Relaxed structures: SiO2

In SiO2, every Si atom was replaced by C, Ge or Sn. Each began in the structure of SiO2, and the atoms and the lattice relaxed within its symmetry.

SiO2 (C2/c), relaxed in PBEsol (VASP):
{"group": "C2/c", "cell": {"a": 8.919, "b": 4.973, "c": 8.89, "beta": 111.98}, "sites": [["O", "4c", 0.25, 0.25, 0], ["O", "4e", 0, 0.0657, 0.75], ["O", "8f", 0.2043, 0.4034, 0.7001], ["Si", "8f", 0.1877, 0.1579, 0.8129]]}

SiO2 (C2/c), relaxed in optB88-vdW (CP2K):
{"group": "C2/c", "cell": {"a": 8.896, "b": 4.709, "c": 8.551, "beta": 114.67}, "sites": [["O", "4c", 0.25, 0.25, 0], ["O", "4e", 0, 0.0175, 0.25], ["O", "8f", 0.1917, 0.3332, 0.6729], ["Si", "8f", 0.1879, 0.1017, 0.8138]]}

CO2 (C2/c), unstable to distortion according to a learned potential, relaxed in PBEsol (VASP):
{"group": "C2/c", "cell": {"a": 7.159, "b": 3.89, "c": 7.263, "beta": 113.76}, "sites": [["C", "8f", 0.1879, 0.1124, 0.8138], ["O", "4c", 0.25, 0.25, 0], ["O", "4e", 0, 0.058, 0.25], ["O", "8f", 0.1668, 0.3539, 0.6654]]}

CO2 (C2/c), unstable to distortion according to a learned potential, relaxed in optB88-vdW (CP2K):
{"group": "C2/c", "cell": {"a": 7.231, "b": 3.897, "c": 7.308, "beta": 114.27}, "sites": [["C", "8f", 0.1876, 0.106, 0.8134], ["O", "4c", 0.25, 0.25, 0], ["O", "4e", 0, 0.0712, 0.25], ["O", "8f", 0.1638, 0.3457, 0.6611]]}

GeO2 (C2/c), relaxed in PBEsol (VASP):
{"group": "C2/c", "cell": {"a": 9.183, "b": 4.965, "c": 9.051, "beta": 114.01}, "sites": [["Ge", "8f", 0.1883, 0.0975, 0.8135], ["O", "4c", 0.25, 0.25, 0], ["O", "4e", 0, 0.0528, 0.25], ["O", "8f", 0.1766, 0.3357, 0.6654]]}

GeO2 (C2/c), relaxed in optB88-vdW (CP2K):
{"group": "C2/c", "cell": {"a": 9.235, "b": 4.864, "c": 8.888, "beta": 115.95}, "sites": [["Ge", "8f", 0.1886, 0.067, 0.8143], ["O", "4c", 0.25, 0.25, 0], ["O", "4e", 0, 0.0981, 0.25], ["O", "8f", 0.17, 0.2995, 0.6517]]}

SnO2 (C2/c), unstable to distortion according to a learned potential, relaxed in PBEsol (VASP):
{"group": "C2/c", "cell": {"a": 9.759, "b": 5.526, "c": 7.296, "beta": 101.43}, "sites": [["O", "4c", 0.25, 0.25, 0], ["O", "4e", 0, 0.1783, 0.25], ["O", "8f", 0.18, 0.1876, 0.627], ["Sn", "8f", 0.1816, 0.0358, 0.3553]]}

SnO2 (C2/c), unstable to distortion according to a learned potential, relaxed in optB88-vdW (CP2K):
{"group": "C2/c", "cell": {"a": 9.696, "b": 5.612, "c": 7.505, "beta": 101.54}, "sites": [["O", "4d", 0.25, 0.25, 0.5], ["O", "4e", 0, 0.1804, 0.75], ["O", "8f", 0.1801, 0.1878, 0.1282], ["Sn", "8f", 0.1827, 0.0324, 0.8561]]}
